Relaxed structures from a DFT study of interstitial Al in HfZrO4 (Cmmm)

They can include metastable forms and reference structures, such as a clean host or a free molecule. Learned potentials proposed many of the starting structures, and made any amorphous part.

A periodic cell (AlHf12O48Zr12, charge +3), relaxed in r2SCAN:
73
Lattice="6.855 -6.8707 0 -6.855 -6.8707 0 0 0 -9.7154" pbc="T T T"
Hf 3.349 -10.366 -9.675
O -1.368 -10.306 -9.691
Hf -3.388 -10.221 -9.681
Hf -0.082 -6.988 -9.682
O -2.105 -6.905 -9.69
Hf -6.824 -6.843 -9.674
O 4.787 -6.899 -9.615
O -1.405 -3.436 -9.618
O -0.022 -12.464 -8.051
Zr 0.009 -10.368 -8.073
O -3.529 -8.974 -8.098
O 3.325 -8.951 -8.138
O 0.057 -8.236 -8.098
Zr -3.482 -6.842 -8.072
Zr 3.342 -6.824 -8.093
O -0.022 -5.604 -8.108
O -3.452 -4.746 -8.051
O 3.401 -4.734 -8.108
Zr 0.036 -3.517 -8.093
O 0.056 -1.389 -8.139
O -1.359 -10.289 -6.477
O 1.345 -10.327 -6.477
Hf 3.43 -10.222 -6.477
O -4.82 -6.885 -6.477
O -2.116 -6.922 -6.477
Hf -0.045 -6.903 -6.477
O 4.693 -6.897 -6.477
O 2.037 -6.835 -6.477
O 1.342 -3.501 -6.477
O -1.313 -3.443 -6.478
Hf 3.425 -3.438 -6.477
Hf -0.052 -0.119 -6.477
O -0.022 -12.464 -4.903
Zr 0.009 -10.367 -4.882
O -3.53 -8.974 -4.857
O 0.057 -8.236 -4.856
Zr -3.483 -6.842 -4.882
Zr 3.342 -6.824 -4.861
O -3.452 -4.746 -4.903
Zr 0.035 -3.517 -4.862
O 3.325 -8.951 -4.816
O -0.021 -5.604 -4.846
O 3.403 -4.734 -4.846
O 0.056 -1.389 -4.815
Hf 3.349 -10.366 -3.279
O -1.367 -10.306 -3.263
Hf -3.388 -10.22 -3.273
Hf -0.083 -6.988 -3.272
O -2.105 -6.905 -3.264
O 4.786 -6.901 -3.339
Hf -6.825 -6.843 -3.28
O -1.405 -3.438 -3.336
O 1.307 -10.372 -3.219
O -4.782 -6.841 -3.217
O 2.054 -6.599 -2.993
O 1.33 -3.739 -2.991
O -0.094 -12.445 -1.619
Zr -0.05 -10.35 -1.619
O -3.435 -8.976 -1.619
O 3.473 -9.036 -1.62
O -0.035 -8.234 -1.619
Zr 3.743 -7.047 -1.619
Zr -3.422 -6.858 -1.619
O -0.072 -5.566 -1.619
Al 1.69 -5.164 -1.621
O -3.377 -4.764 -1.619
O 3.456 -4.775 -1.62
Zr -0.355 -3.286 -1.62
O -0.112 -1.3 -1.619
O 2.055 -6.601 -0.245
O 1.33 -3.74 -0.248
O 1.307 -10.372 -0.02
O -4.781 -6.842 -0.021

A periodic cell (AlHf12O48Zr12, charge +1), relaxed in r2SCAN:
73
Lattice="6.855 -6.8707 0 -6.855 -6.8707 0 0 0 -9.7154" pbc="T T T"
O -2.09 -6.879 -9.708
Hf -0.065 -6.811 -9.691
O 4.778 -6.779 -9.697
Hf 0.024 -0.078 -9.714
O 1.381 -3.173 -9.607
O -1.352 -10.172 -9.52
O 0.097 -12.365 -8.175
O 3.365 -4.826 -8.172
Zr 0.149 -10.24 -8.138
O -3.385 -9.021 -8.057
O 3.509 -9.025 -8.12
O 0.038 -8.132 -8.086
Zr -3.45 -6.953 -8.089
Zr 3.393 -6.943 -8.117
O 0.091 -5.513 -8.141
O -3.459 -4.786 -8.131
Zr 0.041 -3.364 -8.088
O -0.078 -1.262 -8.042
Hf -0.028 -13.596 -6.489
Hf -3.338 -10.392 -6.489
O -1.242 -10.354 -6.49
O 1.432 -10.237 -6.49
O -4.796 -6.872 -6.49
O 2.086 -6.91 -6.489
O -2.077 -6.816 -6.488
Hf -0.001 -6.821 -6.49
O 4.722 -6.817 -6.488
Hf -3.372 -3.492 -6.49
O -1.322 -3.482 -6.49
O 1.39 -3.433 -6.491
O -3.387 -9.02 -4.923
O 3.511 -9.025 -4.859
O 0.039 -8.132 -4.893
Zr -3.453 -6.952 -4.887
Zr 3.391 -6.944 -4.86
Zr 0.04 -3.366 -4.892
O -0.076 -1.263 -4.937
O 0.097 -12.366 -4.804
Zr 0.148 -10.242 -4.843
O 0.093 -5.515 -4.836
O -3.461 -4.786 -4.848
O 3.362 -4.825 -4.809
O -1.354 -10.175 -3.461
O 1.38 -3.171 -3.372
O -2.091 -6.879 -3.27
Hf -0.066 -6.814 -3.286
O 4.776 -6.776 -3.28
Hf -3.257 -3.514 -3.256
Hf 0.023 -0.079 -3.265
Hf -3.392 -10.322 -3.236
O -4.767 -6.93 -3.249
O -1.251 -3.48 -3.216
O 1.383 -10.02 -3.033
O 2.062 -7.164 -3.024
O 0.031 -12.47 -1.632
Zr -0.478 -10.525 -1.633
O -3.313 -8.985 -1.632
O 3.488 -8.99 -1.631
Al 1.732 -8.654 -1.633
O -0.028 -8.229 -1.63
Zr -3.437 -6.899 -1.631
Zr 3.622 -6.383 -1.63
O -0.058 -5.565 -1.632
O -3.386 -4.795 -1.632
O 2.513 -4.634 -1.634
Zr 0.327 -3.508 -1.631
O 0.002 -1.351 -1.632
O 1.383 -10.02 -0.232
O 2.063 -7.159 -0.238
Hf -3.392 -10.323 -0.03
O -4.765 -6.93 -0.013
Hf -3.257 -3.515 -0.008
O -1.251 -3.48 -0.048

A periodic cell (AlHf12O48Zr12, charge -1), relaxed in r2SCAN:
73
Lattice="6.855 -6.8707 0 -6.855 -6.8707 0 0 0 -9.7154" pbc="T T T"
O 1.331 -10.273 -9.712
Hf 3.427 -10.128 -9.674
O 1.971 -7.036 -9.691
O 4.887 -7.046 -9.684
O -4.771 -6.865 -9.712
O -2.082 -6.861 -9.712
Hf -0.044 -6.923 -9.71
Hf 3.425 -3.58 -9.708
O -1.334 -3.402 -9.712
Hf 0.046 -0.053 -9.71
O -3.427 -8.904 -8.168
Zr 3.428 -6.633 -8.235
O 0.03 -12.433 -8.106
Zr -0.002 -10.333 -8.093
O 3.423 -8.855 -8.083
O -0.046 -8.222 -8.078
Zr -3.427 -6.754 -8.107
O -0.028 -5.561 -8.105
O -3.428 -4.658 -8.091
Zr 0 -3.462 -8.093
O 0.048 -1.35 -8.076
O 3.418 -4.63 -7.884
O -1.339 -10.268 -6.454
O 1.339 -10.299 -6.481
Hf 3.426 -10.119 -6.519
Hf -3.43 -10.042 -6.513
Hf -6.83 -6.892 -6.484
O -4.776 -6.861 -6.474
O -2.078 -6.866 -6.474
Hf -0.024 -6.891 -6.485
O 2.041 -6.711 -6.517
O 4.816 -6.704 -6.523
O -1.343 -3.428 -6.483
O 1.335 -3.396 -6.453
Zr 3.43 -6.5 -5.093
O -3.431 -4.746 -5.109
O 3.432 -8.763 -4.998
Zr 0.005 -10.337 -4.863
O -3.433 -8.845 -4.875
O 0.074 -8.229 -4.887
Zr -0.009 -3.466 -4.864
O -0.079 -1.359 -4.888
O -0.02 -12.448 -4.82
Zr -3.428 -6.764 -4.805
O 0.017 -5.577 -4.822
O 3.427 -4.552 -4.825
Al 3.425 -8.452 -3.253
O 2.172 -7.094 -3.276
O 4.682 -7.093 -3.271
O 1.416 -10.427 -3.229
O -1.324 -10.225 -3.248
Hf -3.429 -10.037 -3.227
O -4.863 -7.051 -3.238
O -1.991 -7.054 -3.24
Hf 0.041 -6.96 -3.24
Hf -3.429 -4.135 -3.206
O -1.421 -3.557 -3.228
O 1.318 -3.352 -3.249
Hf -0.04 -0.09 -3.242
O 3.416 -4.622 -1.841
O -0.06 -12.468 -1.651
O 0.054 -5.597 -1.651
Zr 0.005 -10.351 -1.614
O 0.002 -8.252 -1.616
Zr -3.426 -6.847 -1.643
Zr -0.006 -3.48 -1.614
O -0.003 -1.381 -1.617
O -3.427 -8.941 -1.521
O 3.426 -8.869 -1.546
Zr 3.433 -6.545 -1.34
O -3.43 -4.808 -1.307
O -1.345 -10.408 -0.009
O 1.341 -3.535 -0.009

A periodic cell (AlHf12O48Zr12, atomic moments summing to 0.7 μB), relaxed in r2SCAN:
73
Lattice="6.855 -6.8707 0 -6.855 -6.8707 0 0 0 -9.7154" pbc="T T T"
O -2.09 -6.869 -9.708
O 4.831 -6.944 -9.69
Hf -0.079 -6.819 -9.692
Hf 0.026 -0.096 -9.711
O 1.398 -3.253 -9.604
O -1.363 -10.211 -9.515
O 0.089 -12.368 -8.173
Zr 3.387 -6.879 -8.183
Zr 0.144 -10.246 -8.141
O -3.379 -9.022 -8.072
O 3.489 -9.017 -8.123
O 0.023 -8.139 -8.088
Zr -3.45 -6.978 -8.089
O 0.109 -5.525 -8.139
O -3.455 -4.779 -8.126
Zr 0.048 -3.371 -8.096
O 3.388 -4.811 -8.026
O -0.022 -1.277 -8.032
Hf -0.037 -13.6 -6.49
Hf -3.334 -10.328 -6.486
O -1.234 -10.328 -6.48
O 1.428 -10.238 -6.49
O -4.79 -6.869 -6.485
O 2.09 -6.924 -6.48
O -2.067 -6.813 -6.489
Hf 0.021 -6.831 -6.485
O 4.739 -6.82 -6.491
Hf -3.375 -3.451 -6.503
O -1.325 -3.481 -6.506
O 1.383 -3.408 -6.482
O -3.378 -8.979 -4.896
O 0.031 -8.134 -4.886
Zr -3.447 -6.919 -4.884
Zr 3.421 -6.914 -4.868
O -3.46 -4.767 -4.852
Zr 0.026 -3.358 -4.902
O -0.104 -1.254 -4.935
O 0.11 -12.364 -4.809
Zr 0.147 -10.244 -4.84
O 3.524 -9.013 -4.849
O 0.09 -5.509 -4.838
O 3.361 -4.804 -4.812
O -1.356 -10.189 -3.461
O 1.365 -3.099 -3.413
O -4.768 -6.906 -3.25
O -2.088 -6.866 -3.262
Hf -0.057 -6.809 -3.287
O 4.79 -6.736 -3.263
Hf 0.008 -0.078 -3.259
Hf -3.407 -10.306 -3.236
Hf -3.255 -3.512 -3.247
O -1.249 -3.489 -3.213
O 1.378 -10.022 -3.035
O 2.048 -7.161 -3.023
O 2.43 -4.591 -1.765
Zr 0.362 -3.516 -1.655
O 0.031 -12.473 -1.621
Zr -0.494 -10.532 -1.629
O -3.326 -8.991 -1.61
O 3.475 -8.999 -1.633
Al 1.724 -8.652 -1.643
O -0.043 -8.237 -1.635
Zr -3.445 -6.925 -1.627
Zr 3.596 -6.338 -1.572
O -0.068 -5.569 -1.627
O -3.387 -4.797 -1.627
O 0.048 -1.361 -1.635
O 1.367 -10.024 -0.233
O 2.034 -7.187 -0.248
Hf 3.467 -3.624 -0.073
O -1.243 -3.473 -0.05
O -4.757 -6.923 -0.007
Hf -3.249 -3.509 -0.004

A periodic cell (AlHf12O48Zr12, charge +2, atomic moments summing to 0.7 μB), relaxed in r2SCAN:
73
Lattice="6.855 -6.8707 0 -6.855 -6.8707 0 0 0 -9.7154" pbc="T T T"
O -1.371 -10.308 -9.696
Hf 3.358 -10.348 -9.677
Hf -3.396 -10.218 -9.678
Hf -0.073 -6.99 -9.679
Hf -6.828 -6.859 -9.678
O -2.101 -6.899 -9.698
O 4.798 -6.912 -9.62
O -1.417 -3.438 -9.612
O -0.029 -12.472 -8.057
Zr 0.011 -10.376 -8.071
O -3.514 -8.964 -8.095
O 3.307 -8.946 -8.134
O 0.041 -8.247 -8.097
Zr -3.478 -6.832 -8.07
Zr 3.343 -6.818 -8.095
O -0.031 -5.613 -8.11
O -3.452 -4.737 -8.057
O 3.413 -4.728 -8.109
Zr 0.05 -3.519 -8.099
O 0.076 -1.391 -8.135
O -1.36 -10.297 -6.479
O 1.345 -10.34 -6.472
Hf 3.438 -10.223 -6.475
O -4.819 -6.87 -6.48
O -2.113 -6.912 -6.476
Hf -0.045 -6.902 -6.478
O 4.698 -6.909 -6.469
O 2.022 -6.828 -6.478
O 1.359 -3.51 -6.476
O -1.318 -3.429 -6.487
Hf 3.425 -3.437 -6.476
Hf -0.058 -0.116 -6.479
O -0.023 -12.472 -4.898
Zr 0.003 -10.378 -4.883
O -3.514 -8.963 -4.857
O 0.04 -8.246 -4.859
Zr -3.485 -6.835 -4.883
Zr 3.331 -6.819 -4.855
O -3.445 -4.738 -4.897
Zr 0.037 -3.52 -4.861
O 3.304 -8.948 -4.819
O -0.032 -5.611 -4.845
O 3.412 -4.725 -4.844
O 0.073 -1.393 -4.82
Hf 3.355 -10.351 -3.277
O -1.373 -10.31 -3.255
Hf -3.401 -10.219 -3.275
Hf -0.078 -6.992 -3.277
Hf -6.832 -6.861 -3.277
O -2.103 -6.901 -3.257
O 4.798 -6.901 -3.343
O -1.417 -3.427 -3.334
O 1.305 -10.379 -3.221
O -4.78 -6.827 -3.219
O 2.042 -6.587 -2.994
O 1.337 -3.751 -2.99
O -0.092 -12.454 -1.619
Zr -0.049 -10.355 -1.619
O -3.449 -8.971 -1.618
O 3.471 -9.024 -1.621
O -0.024 -8.239 -1.62
Zr 3.741 -7.026 -1.622
Zr -3.425 -6.855 -1.619
O -0.07 -5.567 -1.619
Al 1.691 -5.169 -1.621
O -3.383 -4.756 -1.619
O 3.452 -4.773 -1.62
Zr -0.359 -3.313 -1.617
O -0.091 -1.315 -1.618
O 2.045 -6.59 -0.249
O 1.339 -3.753 -0.247
O 1.306 -10.383 -0.02
O -4.779 -6.831 -0.018

A periodic cell (AlHf12O48Zr12, charge +3), relaxed in r2SCAN:
73
Lattice="6.855 -6.8707 0 -6.855 -6.8707 0 0 0 -9.7154" pbc="T T T"
O 1.417 -10.387 -9.675
O -2.123 -6.855 -9.696
O 2.032 -6.761 -9.675
O -1.285 -3.42 -9.696
O 3.419 -8.939 -8.186
O 0.031 -8.206 -8.183
O -0.04 -12.415 -8.082
Zr -0.024 -10.341 -8.135
O -3.43 -8.976 -8.115
Zr -3.543 -6.939 -8.134
Zr 3.474 -6.803 -8.134
O 3.491 -4.732 -8.084
Zr 0.136 -3.336 -8.135
O 0.025 -1.299 -8.116
O -0.281 -5.516 -7.848
O -3.126 -4.759 -7.844
Hf -3.377 -10.283 -6.479
O -1.318 -10.227 -6.479
O 1.327 -10.21 -6.479
Hf 3.297 -9.985 -6.479
Hf 0.155 -7.158 -6.476
O -4.801 -6.863 -6.478
O -2.08 -6.9 -6.479
O 2.125 -6.936 -6.479
O 4.769 -6.922 -6.479
Hf 6.829 -6.863 -6.478
Al -1.704 -5.138 -6.499
O -1.326 -3.372 -6.482
O 1.396 -3.414 -6.481
O -0.274 -5.518 -5.109
O -3.129 -4.756 -5.107
O -0.042 -12.415 -4.874
O 3.49 -4.732 -4.873
Zr -0.024 -10.343 -4.822
O -3.427 -8.975 -4.844
O 3.419 -8.939 -4.772
O 0.029 -8.207 -4.774
Zr -3.536 -6.935 -4.825
Zr 3.478 -6.804 -4.822
Zr 0.132 -3.343 -4.83
O 0.024 -1.302 -4.843
O 1.418 -10.385 -3.284
O -2.121 -6.854 -3.26
O 2.032 -6.76 -3.284
O -1.281 -3.422 -3.259
Hf -3.363 -10.319 -3.212
O -1.297 -10.283 -3.197
O 4.747 -6.865 -3.197
O -4.797 -6.785 -3.237
Hf -0.062 -6.81 -3.238
Hf 6.814 -6.829 -3.213
Hf -3.343 -3.471 -3.243
O 1.389 -3.489 -3.237
O -0.009 -12.381 -1.623
Zr 0.126 -10.269 -1.623
O -3.439 -8.978 -1.62
O 3.434 -9.024 -1.623
O 0.017 -8.122 -1.621
Zr -3.426 -6.871 -1.622
Zr 3.323 -6.879 -1.623
O -0.05 -5.513 -1.622
O -3.354 -4.762 -1.623
O 3.458 -4.765 -1.623
Zr 0.019 -3.403 -1.616
O 0.035 -1.297 -1.62
Hf -0.045 -13.693 -0.031
Hf -3.361 -10.322 -0.03
O -1.295 -10.284 -0.046
O 4.746 -6.862 -0.047
O -4.798 -6.783 -0.007
Hf -0.063 -6.81 -0.006
Hf -3.344 -3.462 -0.01
O 1.395 -3.493 -0.005

A periodic cell (AlHf12O48Zr12, charge +1), relaxed in r2SCAN:
73
Lattice="6.855 -6.8707 0 -6.855 -6.8707 0 0 0 -9.7154" pbc="T T T"
O 1.308 -10.329 -9.686
Hf 3.325 -10.258 -9.681
Hf -3.475 -10.243 -9.69
Hf 0.044 -6.971 -9.688
O -2.067 -6.917 -9.7
O 2.112 -6.845 -9.682
O -1.392 -3.418 -9.695
Hf 0.056 -0.154 -9.713
O 0.006 -12.535 -8.083
Zr -0.097 -10.413 -8.084
O -3.516 -8.938 -8.084
O 3.377 -8.948 -8.084
O 0.027 -8.247 -8.081
Zr -3.447 -6.824 -8.083
Zr 3.511 -6.834 -8.083
O -0.032 -5.604 -8.084
O -3.411 -4.734 -8.084
O 3.402 -4.691 -8.085
Zr -0.013 -3.53 -8.082
O 0.034 -1.425 -8.087
O 1.309 -10.329 -6.484
Hf 3.326 -10.26 -6.486
Hf -3.475 -10.228 -6.465
O -1.431 -10.229 -6.451
Hf 0.044 -6.962 -6.475
O 4.805 -6.975 -6.452
O -2.068 -6.917 -6.468
O 2.113 -6.843 -6.486
O -1.391 -3.411 -6.47
Hf 0.056 -0.151 -6.464
O -4.733 -6.867 -6.448
O 1.291 -3.468 -6.446
O -0.091 -12.415 -5.11
O 3.477 -8.95 -4.864
O 0.02 -8.196 -4.859
Zr 3.416 -6.881 -4.873
Zr -3.322 -6.774 -4.88
O 3.456 -4.746 -4.916
Zr -0.129 -3.547 -4.889
O -0.017 -5.575 -4.845
O -3.46 -4.727 -4.836
Zr -0.005 -10.398 -4.743
O -3.78 -8.914 -4.633
O 0.264 -1.329 -4.62
Hf -0.116 -13.21 -3.23
Hf 3.402 -10.23 -3.226
O -1.472 -9.99 -3.228
O 1.432 -10.001 -3.225
Hf 0.033 -6.975 -3.23
O -2.068 -6.851 -3.227
O -4.815 -6.775 -3.228
O 2.103 -6.833 -3.226
O 4.76 -6.708 -3.225
Hf 3.519 -3.635 -3.23
O -1.367 -3.444 -3.226
O 1.317 -3.442 -3.224
Al 1.578 -1.656 -3.208
O -3.793 -8.905 -1.838
O 0.265 -1.331 -1.824
Zr -0.005 -10.399 -1.714
O 3.478 -8.95 -1.589
O 0.019 -8.195 -1.596
Zr 3.416 -6.879 -1.576
Zr -3.319 -6.773 -1.573
O -0.017 -5.582 -1.607
O -3.458 -4.726 -1.616
Zr -0.135 -3.561 -1.563
O 3.453 -4.743 -1.539
O -0.076 -12.415 -1.349
O -1.431 -10.226 -0.003
O 4.807 -6.969 -0.002
O -4.73 -6.868 -0.006
O 1.289 -3.467 -0.008

A periodic cell (AlHf24O96Zr24, charge +3), relaxed in r2SCAN:
145
Lattice="-13.71 0 0 -6.855 -6.8707 9.7154 -6.855 6.8707 9.7154" pbc="T T T"
Hf -13.662 0.005 0.016
O -8.934 0.003 0.013
O -2.054 -0.01 0.088
Zr -10.307 0.015 1.643
Zr -3.487 0.055 1.633
O -15.821 -0.005 3.195
Hf -13.722 -0.045 3.232
O -11.639 0.006 3.243
O -8.941 -0.019 3.236
O -4.783 0.029 3.245
Hf -6.865 -0.006 3.27
O -13.728 1.309 4.834
O -10.267 2.13 4.834
O -10.357 -2.098 4.857
O -3.456 -2.097 4.862
O -13.656 -1.357 4.893
O -6.842 -1.334 4.864
Zr -17.137 0.011 4.87
Zr -10.29 0.031 4.859
O -6.861 1.316 4.862
O -17.133 2.122 4.862
Zr -13.705 3.407 4.859
Zr -6.857 3.427 4.87
O -15.085 -3.422 6.389
Hf -10.22 -3.345 6.436
O -5.521 -3.45 6.494
Hf -17.186 -3.438 6.461
O -8.205 -3.436 6.465
O -15.782 0.002 6.466
Hf -13.7 0.042 6.452
O -11.625 0.029 6.484
O -8.937 -0.016 6.464
Hf -6.849 -0.008 6.485
O -4.766 -0.003 6.488
Hf -17.146 3.446 6.485
O -12.369 3.409 6.484
Hf -10.295 3.396 6.452
O -8.213 3.436 6.465
O -5.519 3.441 6.488
O -15.057 3.453 6.464
O -12.35 -3.731 6.728
O -6.906 -5.556 8.096
O -13.752 -5.535 8.096
Al -11.997 -5.151 8.095
O -10.242 -4.769 8.096
O -17.088 -4.748 8.096
Zr -6.871 -3.437 8.097
Zr -14.04 -3.256 8.096
O -17.05 -2.123 8.096
O -10.275 -2.104 8.096
O -13.712 -1.295 8.096
O -6.862 -1.334 8.096
Zr -17.119 0.01 8.096
Zr -10.263 0.021 8.096
O -13.726 1.325 8.096
O -6.873 1.318 8.096
O -17.122 2.12 8.096
O -10.268 2.113 8.096
Zr -13.732 3.418 8.097
Zr -6.876 3.428 8.096
O -10.282 4.733 8.096
O -17.132 4.772 8.096
O -13.719 5.542 8.096
O -6.945 5.561 8.096
O -11.643 -6.574 9.465
O -12.35 -3.731 9.465
O -18.473 -6.854 9.698
O -19.231 -3.451 9.699
Hf -17.186 -3.438 9.732
O -8.205 -3.436 9.728
O -18.476 -0.003 9.704
O -15.781 0.003 9.727
Hf -13.7 0.042 9.74
O -11.625 0.029 9.709
O -8.937 -0.015 9.729
Hf -6.849 -0.008 9.708
O -19.228 3.441 9.705
Hf -17.146 3.446 9.708
O -12.369 3.409 9.709
Hf -10.295 3.396 9.74
O -8.213 3.436 9.727
O -15.057 3.453 9.729
O -15.085 -3.421 9.803
Hf -10.221 -3.346 9.757
Hf -13.773 6.784 9.756
O -13.701 -5.579 11.329
O -10.294 -4.725 11.329
Zr -13.653 -3.488 11.349
O -17.166 -2.097 11.331
O -10.356 -2.098 11.336
O -13.656 -1.357 11.299
O -20.552 -1.334 11.328
Zr -17.137 0.012 11.322
Zr -10.29 0.031 11.334
O -20.571 1.316 11.331
O -17.133 2.122 11.33
Zr -20.566 3.427 11.322
Zr -13.705 3.408 11.334
O -17.152 4.772 11.328
O -10.338 4.795 11.3
O -20.539 5.535 11.331
O -13.637 5.536 11.336
O -20.549 -5.561 11.351
O -17.155 -4.743 11.352
Zr -20.542 -3.448 11.358
O -13.728 1.309 11.358
O -10.266 2.129 11.358
Hf -17.128 -3.387 12.948
O -15.029 -3.428 12.911
Hf -20.575 -0.006 12.922
O -18.493 0.028 12.947
O -11.638 0.006 12.949
O -19.211 3.41 12.947
Hf -17.13 3.444 12.922
O -12.356 3.432 12.949
O -12.356 -3.461 12.961
O -21.908 -3.414 12.951
O -19.211 -3.439 12.96
Hf -10.275 -3.428 12.986
O -22.651 -0.019 12.957
O -15.821 -0.004 12.997
Hf -13.722 -0.045 12.96
O -21.883 3.442 12.997
O -15.053 3.457 12.957
Hf -10.273 3.483 12.96
O -17.193 -2.076 14.609
O -10.298 -2.099 14.58
O -20.493 -1.335 14.572
O -13.683 -1.336 14.577
Zr -10.307 0.015 14.55
Zr -17.197 0.055 14.559
O -20.555 1.292 14.579
O -13.694 1.31 14.556
O -17.148 2.147 14.579
O -10.3 2.128 14.556
Zr -20.508 3.383 14.558
Zr -13.687 3.423 14.55
O -15.764 -0.012 16.104
Hf -20.628 -0.087 16.151
O -22.644 0.003 16.18
Hf -13.663 0.005 16.176
O -11.618 0.017 16.21
O -18.498 0.298 16.441
Zr -16.808 -0.176 17.812
Zr -23.977 0.004 17.812

A periodic cell (AlHf24O96Zr24, charge +1), relaxed in r2SCAN:
145
Lattice="-13.71 0 0 -6.855 -6.8707 9.7154 -6.855 6.8707 9.7154" pbc="T T T"
Hf -13.694 -0.004 0.014
Zr -10.313 -0.014 1.646
Zr -3.474 -0.046 1.611
O -15.818 0.039 3.182
O -11.641 0.005 3.248
O -8.934 0.042 3.234
O -4.771 0.005 3.225
Hf -13.724 0.086 3.231
Hf -6.855 0.045 3.269
O -10.254 -2.113 4.836
O -13.784 -1.277 4.798
O -6.793 -1.28 4.829
Zr -13.77 -3.38 4.878
Zr -6.732 -3.398 4.898
O -17.115 -2.115 4.853
Zr -17.132 0.003 4.858
Zr -10.281 -0.039 4.865
O -6.835 1.35 4.875
O -13.648 1.364 4.907
O -10.339 2.11 4.874
O -3.441 2.107 4.856
O -8.204 -3.259 6.289
O -12.362 -3.195 6.342
O -15.064 3.441 6.426
O -15.018 -3.46 6.512
Hf -17.13 -3.437 6.501
Hf -10.251 -3.421 6.512
O -5.51 -3.434 6.524
Hf -13.693 -0.079 6.461
O -15.774 0.008 6.465
O -11.616 -0.019 6.486
O -8.926 0.032 6.459
Hf -6.84 -0.018 6.492
O -4.754 0.008 6.485
Hf -17.162 3.443 6.457
Hf -10.199 3.382 6.452
O -8.182 3.444 6.471
O -5.499 3.462 6.495
O -12.322 3.758 6.723
O -13.79 -5.551 8.096
O -6.863 -5.558 8.097
O -17.126 -4.771 8.096
O -11.201 -4.603 8.096
Zr -13.428 -3.489 8.096
Zr -7.156 -3.497 8.095
O -17.105 -2.106 8.097
O -10.207 -2.082 8.096
O -13.689 -1.344 8.096
O -6.913 -1.322 8.096
Zr -17.109 -0.003 8.097
Zr -10.251 0.004 8.097
O -13.702 1.281 8.096
O -6.838 1.329 8.096
O -17.059 2.128 8.096
O -10.258 2.112 8.097
Zr -13.946 3.258 8.097
Zr -6.861 3.436 8.097
O -17.104 4.757 8.097
O -10.214 4.779 8.096
Al -11.932 5.233 8.096
O -13.714 5.551 8.096
O -6.885 5.559 8.096
O -12.322 3.757 9.471
O -11.651 6.619 9.479
O -15.018 -3.461 9.681
O -19.221 -3.435 9.669
Hf -17.13 -3.437 9.692
Hf -10.252 -3.419 9.682
Hf -13.692 -0.079 9.733
Hf -20.55 -0.017 9.701
O -18.464 0.009 9.708
O -15.774 0.008 9.729
O -11.616 -0.02 9.707
O -8.926 0.032 9.734
Hf -17.162 3.442 9.737
Hf -10.2 3.383 9.741
O -8.182 3.444 9.721
O -19.209 3.462 9.698
O -18.487 6.852 9.714
O -15.81 6.852 9.727
Hf -13.794 -6.788 9.759
O -8.937 -6.746 9.751
O -15.065 3.44 9.766
O -8.203 -3.258 9.904
O -12.362 -3.195 9.851
O -20.526 -5.517 11.316
O -13.642 -5.514 11.316
O -17.142 -4.762 11.334
O -10.346 -4.787 11.264
Zr -20.442 -3.399 11.297
Zr -13.77 -3.379 11.315
O -17.115 -2.115 11.341
Zr -17.131 0.003 11.336
Zr -10.281 -0.038 11.329
O -20.546 1.349 11.318
O -13.648 1.365 11.285
O -17.151 2.107 11.337
O -10.338 2.111 11.32
O -10.258 4.748 11.32
O -20.573 5.578 11.349
O -13.711 5.595 11.335
O -10.253 -2.113 11.358
O -20.501 -1.28 11.363
O -13.785 -1.277 11.395
Zr -20.502 3.457 11.365
Zr -13.687 3.495 11.367
O -17.143 4.749 11.365
Hf -17.11 -3.45 12.941
Hf -10.26 -3.469 12.916
O -12.349 -3.425 12.946
Hf -20.565 0.044 12.923
O -11.642 0.006 12.945
O -21.908 3.422 12.913
O -15.018 3.423 12.911
O -12.322 3.481 12.908
O -21.873 -3.447 12.997
O -19.176 -3.392 13
O -15.053 -3.449 12.996
O -22.645 0.041 12.96
O -18.481 0.005 12.968
O -15.819 0.041 13.012
Hf -13.726 0.088 12.962
O -19.205 3.446 12.962
Hf -17.116 3.401 12.993
Hf -10.256 3.421 12.968
Zr -20.541 -3.376 14.541
Zr -13.646 -3.413 14.543
O -10.288 -2.122 14.543
Zr -10.316 -0.014 14.547
O -17.113 -2.123 14.589
O -20.565 -1.276 14.574
O -13.718 -1.292 14.56
Zr -17.186 -0.047 14.583
O -20.498 1.357 14.591
O -13.672 1.355 14.592
O -17.202 2.084 14.643
O -10.288 2.109 14.575
Hf -20.65 0.083 16.148
O -22.666 -0.018 16.181
Hf -13.695 -0.004 16.18
O -11.633 -0.019 16.195
O -15.794 0.129 16.157
O -18.507 -0.251 16.429
Zr -24.014 0.001 17.812
Zr -16.909 0.549 17.813
